Relaxed structures: CoPdNi5

One point defect at a time was put into CoPdNi5: Pd-on-Co antisite; Pd-on-Ni antisite (site 5 of 5). The perfect cell has 35 atoms. Its lattice was held, and the atoms relaxed.

CoPdNi5 (I4mm), spin-polarized, relaxed in PBEsol:
{"group": "I4mm", "cell": {"a": 2.518, "c": 24.429}, "sites": [["Co", "2a", 0, 0, 0.1442], ["Ni", "2a", 0, 0, 0.0066], ["Ni", "2a", 0, 0, 0.2823], ["Ni", "2a", 0, 0, 0.5758], ["Ni", "2a", 0, 0, 0.7126], ["Ni", "2a", 0, 0, 0.8501], ["Pd", "2a", 0, 0, 0.4284]]}

CoPdNi5 (I4mm), spin-polarized, relaxed in r2SCAN:
{"group": "I4mm", "cell": {"a": 2.531, "c": 24.609}, "sites": [["Co", "2a", 0, 0, 0.1443], ["Ni", "2a", 0, 0, 0.0065], ["Ni", "2a", 0, 0, 0.2826], ["Ni", "2a", 0, 0, 0.5751], ["Ni", "2a", 0, 0, 0.7131], ["Ni", "2a", 0, 0, 0.85], ["Pd", "2a", 0, 0, 0.4283]]}

A neutral Pd-on-Co antisite in CoPdNi5 (I4mm), 35-atom cell, spin-polarized, relaxed in PBEsol:
{"group": "I4", "cell": {"a": 5.629, "c": 24.429}, "sites": [["Co", "8c", 0.0913, 0.2936, 0.7558], ["Ni", "2a", 0, 0, 0.1177], ["Ni", "2a", 0, 0, 0.3934], ["Ni", "2a", 0, 0, 0.5494], ["Ni", "2a", 0, 0, 0.6862], ["Ni", "2a", 0, 0, 0.8254], ["Ni", "8c", 0.0997, 0.2995, 0.0496], ["Ni", "8c", 0.1003, 0.2998, 0.6167], ["Ni", "8c", 0.1005, 0.2999, 0.8944], ["Ni", "8c", 0.1023, 0.3066, 0.1855], ["Ni", "8c", 0.1026, 0.3071, 0.3261], ["Pd", "2a", 0, 0, 0.2559], ["Pd", "2a", 0, 0, 0.9721], ["Pd", "8c", 0.0999, 0.2999, 0.4719]]}

A neutral Pd-on-Co antisite in CoPdNi5 (I4mm), 35-atom cell, spin-polarized, relaxed in r2SCAN:
{"group": "I4", "cell": {"a": 5.659, "c": 24.609}, "sites": [["Co", "8c", 0.0905, 0.2925, 0.7556], ["Ni", "2a", 0, 0, 0.1174], ["Ni", "2a", 0, 0, 0.3934], ["Ni", "2a", 0, 0, 0.5496], ["Ni", "2a", 0, 0, 0.6854], ["Ni", "2a", 0, 0, 0.826], ["Ni", "8c", 0.0992, 0.3005, 0.6165], ["Ni", "8c", 0.0995, 0.3006, 0.8944], ["Ni", "8c", 0.0998, 0.2993, 0.0498], ["Ni", "8c", 0.1026, 0.3056, 0.1852], ["Ni", "8c", 0.1032, 0.3082, 0.3266], ["Pd", "2a", 0, 0, 0.2562], ["Pd", "2a", 0, 0, 0.9723], ["Pd", "8c", 0.1002, 0.2998, 0.4719]]}

A neutral Pd-on-Ni antisite (site 5 of 5) in CoPdNi5 (I4mm), 35-atom cell, spin-polarized, relaxed in PBEsol:
{"group": "I4", "cell": {"a": 5.629, "c": 24.429}, "sites": [["Co", "2a", 0, 0, 0.6562], ["Co", "8c", 0.0996, 0.2996, 0.1561], ["Ni", "2a", 0, 0, 0.0877], ["Ni", "2a", 0, 0, 0.2238], ["Ni", "2a", 0, 0, 0.5187], ["Ni", "2a", 0, 0, 0.7924], ["Ni", "8c", 0.0926, 0.2982, 0.4498], ["Ni", "8c", 0.0996, 0.2993, 0.2924], ["Ni", "8c", 0.0999, 0.3, 0.7239], ["Ni", "8c", 0.1005, 0.2995, 0.5886], ["Ni", "8c", 0.103, 0.3062, 0.0197], ["Pd", "2a", 0, 0, 0.3711], ["Pd", "2a", 0, 0, 0.9504], ["Pd", "8c", 0.1011, 0.3015, 0.8695]]}

A neutral Pd-on-Ni antisite (site 5 of 5) in CoPdNi5 (I4mm), 35-atom cell, spin-polarized, relaxed in r2SCAN:
{"group": "I4", "cell": {"a": 5.659, "c": 24.609}, "sites": [["Co", "2a", 0, 0, 0.6561], ["Co", "8c", 0.0997, 0.2993, 0.156], ["Ni", "2a", 0, 0, 0.0871], ["Ni", "2a", 0, 0, 0.2243], ["Ni", "2a", 0, 0, 0.5184], ["Ni", "2a", 0, 0, 0.7925], ["Ni", "8c", 0.0923, 0.2982, 0.45], ["Ni", "8c", 0.0988, 0.299, 0.2925], ["Ni", "8c", 0.1001, 0.3, 0.7246], ["Ni", "8c", 0.1008, 0.2995, 0.588], ["Ni", "8c", 0.1024, 0.3069, 0.0194], ["Pd", "2a", 0, 0, 0.3718], ["Pd", "2a", 0, 0, 0.9504], ["Pd", "8c", 0.1014, 0.3016, 0.8693]]}
